Relaxed structures: FeCo3

In FeCo3, one Co atom in 24 (next to 12 Co) was replaced by Ni, Ru or Pt. All runs used one cell of 32 atoms, in which the atoms and the lattice relaxed.

FeCo3 (P4/mmm), spin-polarized, relaxed in r2SCAN:
{"group": "P4/mmm", "cell": {"a": 2.471, "c": 7.261}, "sites": [["Co", "1b", 0, 0, 0.5], ["Co", "2h", 0.5, 0.5, 0.261], ["Fe", "1a", 0, 0, 0]]}

Ni substituting for Co (next to 12 Co) in FeCo3 (P4/mmm), 1 in 24, spin-polarized, relaxed in r2SCAN:
{"group": "I4/mmm", "cell": {"a": 6.981, "c": 14.559}, "sites": [["Co", "2b", 0, 0, 0.5], ["Co", "4c", 0, 0.5, 0], ["Co", "8h", 0.249, 0.249, 0], ["Co", "16n", 0, 0.2484, 0.1196], ["Co", "16n", 0, 0.2511, 0.3807], ["Fe", "4d", 0, 0.5, 0.25], ["Fe", "4e", 0, 0, 0.2511], ["Fe", "8f", 0.25, 0.25, 0.25], ["Ni", "2a", 0, 0, 0]]}

Ni substituting for Co (next to 12 Co) in FeCo3 (P4/mmm), 1 in 24, spin-polarized, relaxed in PBEsol:
{"group": "I4/mmm", "cell": {"a": 6.953, "c": 14.051}, "sites": [["Co", "2b", 0, 0, 0.5], ["Co", "4c", 0, 0.5, 0], ["Co", "8h", 0.2499, 0.2499, 0.5], ["Co", "16n", 0, 0.2493, 0.122], ["Co", "16n", 0, 0.2503, 0.3783], ["Fe", "4d", 0, 0.5, 0.25], ["Fe", "4e", 0, 0, 0.251], ["Fe", "8f", 0.25, 0.25, 0.25], ["Ni", "2a", 0, 0, 0]]}

Ru substituting for Co (next to 12 Co) in FeCo3 (P4/mmm), 1 in 24, spin-polarized, relaxed in r2SCAN:
{"group": "I4/mmm", "cell": {"a": 7.03, "c": 14.533}, "sites": [["Co", "2b", 0, 0, 0.5], ["Co", "4c", 0, 0.5, 0], ["Co", "8h", 0.2455, 0.2455, 0.5], ["Co", "16n", 0, 0.2477, 0.38], ["Co", "16n", 0, 0.2567, 0.1217], ["Fe", "4d", 0, 0.5, 0.25], ["Fe", "4e", 0, 0, 0.2489], ["Fe", "8f", 0.25, 0.25, 0.25], ["Ru", "2a", 0, 0, 0]]}

Ru substituting for Co (next to 12 Co) in FeCo3 (P4/mmm), 1 in 24, spin-polarized, relaxed in PBEsol:
{"group": "I4/mmm", "cell": {"a": 6.972, "c": 14.071}, "sites": [["Co", "2b", 0, 0, 0.5], ["Co", "4c", 0, 0.5, 0], ["Co", "8h", 0.247, 0.247, 0.5], ["Co", "16n", 0, 0.2488, 0.3779], ["Co", "16n", 0, 0.2546, 0.1235], ["Fe", "4d", 0, 0.5, 0.25], ["Fe", "4e", 0, 0, 0.2485], ["Fe", "8f", 0.25, 0.25, 0.25], ["Ru", "2a", 0, 0, 0]]}

Pt substituting for Co (next to 12 Co) in FeCo3 (P4/mmm), 1 in 24, spin-polarized, relaxed in r2SCAN:
{"group": "I4/mmm", "cell": {"a": 7.027, "c": 14.622}, "sites": [["Co", "2b", 0, 0, 0.5], ["Co", "4c", 0, 0.5, 0], ["Co", "8h", 0.2453, 0.2453, 0.5], ["Co", "16n", 0, 0.2487, 0.3803], ["Co", "16n", 0, 0.256, 0.1219], ["Fe", "4d", 0, 0.5, 0.25], ["Fe", "4e", 0, 0, 0.2504], ["Fe", "8f", 0.25, 0.25, 0.25], ["Pt", "2a", 0, 0, 0]]}

Pt substituting for Co (next to 12 Co) in FeCo3 (P4/mmm), 1 in 24, spin-polarized, relaxed in PBEsol:
{"group": "I4/mmm", "cell": {"a": 6.991, "c": 14.132}, "sites": [["Co", "2b", 0, 0, 0.5], ["Co", "4c", 0, 0.5, 0], ["Co", "8h", 0.2449, 0.2449, 0.5], ["Co", "16n", 0, 0.249, 0.378], ["Co", "16n", 0, 0.2561, 0.1247], ["Fe", "4d", 0, 0.5, 0.25], ["Fe", "4e", 0, 0, 0.2503], ["Fe", "8f", 0.25, 0.25, 0.25], ["Pt", "2a", 0, 0, 0]]}
